Crystal record: Ba2AuCu (P4/mmm)

The starting structure is a calculated one from the Alexandria database (agm003169945).

How was it computed?
r2SCAN: meta-GGA DFT (our DFT code), gave the structure
PBEsol: plane-wave DFT (our DFT code), relaxed for itself

Computing times, on virtual CPUs of a shared AMD EPYC server
Method | k-points | One run
r2SCAN (our DFT code) | 9×9×5 | 33 s on 1 CPU
PBEsol (our DFT code) | 9×9×5 | 28 s on 1 CPU
r2SCAN+D3(BJ) (GPAW) | 9×9×5 | not given
MS1 (VASP) | 9×9×5 | not given
HSE06 (our DFT code) | 7×7×4 | 51 s on 2 CPUs
One run is the wall time to compute the 4-atom cell from scratch, at fixed geometry with those k-points, plus any analysis of its bands, orbitals and charges, which differs between methods.

The plasma energy is the unscreened one, from the bands' slopes on the Fermi surface, which was sampled on a fine grid of its own, and not on the k-mesh. It is not the plasmon's energy, which is shifted by transitions between bands. Among metals that have been measured, Drude fits to optical data mostly come within 10% of such values for simple and noble metals. They are up to about 40% lower for transition metals and their compounds, and lower still for strongly correlated ones. The mean over directions is a root mean square. Spin-orbit coupling can matter with Au: in tests on metals with 5d elements, it lowered the plasma energy by 5% typically and 17% at most. The resistivity is only the part that phonons cause in a perfect, ordered crystal, by the Boltzmann equation with harmonic phonons and no thermal expansion. In tests, half of 74 compounds measured 1.1 to 2 times r2SCAN's value, or 1.2 to 2.1 times PBEsol's, in part from their defects. A quarter measured more, carbides often several times as much, and a few about a third less than was computed. Spin-orbit coupling is left out, and can matter with Au: in tests with Ta, W, Re, Ir and Pt, leaving it out put the resistivity 4 to 36% low. The mean over directions is the inverse of the mean conductivity, and is near a polycrystal's value.

What does the calculation predict?
Property | r2SCAN | PBEsol
Formation energy (eV/atom) | −0.323 | −0.263
Volume per atom (Å³) | 31.06 | 29.21
Resistivity from phonons at 300 K (mean over directions), in μΩ cm | 28.9 | 28.4
Drude plasma energy (mean over directions), in eV | 5.13 | 5.18

It has no band gap in r2SCAN. It has none in HSE06 either.

What is known of its stability?
At 0 K, r2SCAN finds no imaginary vibration in a supercell of 72 atoms.

Where are the atoms?
{"space_group": "P4/mmm (No. 123)", "abc_angstrom": [3.967, 3.967, 7.895], "angles": [90, 90, 90], "sites": [["Cu", "1c", 0.5, 0.5, 0], ["Ba", "2g", 0, 0, 0.2487], ["Au", "1d", 0.5, 0.5, 0.5]]}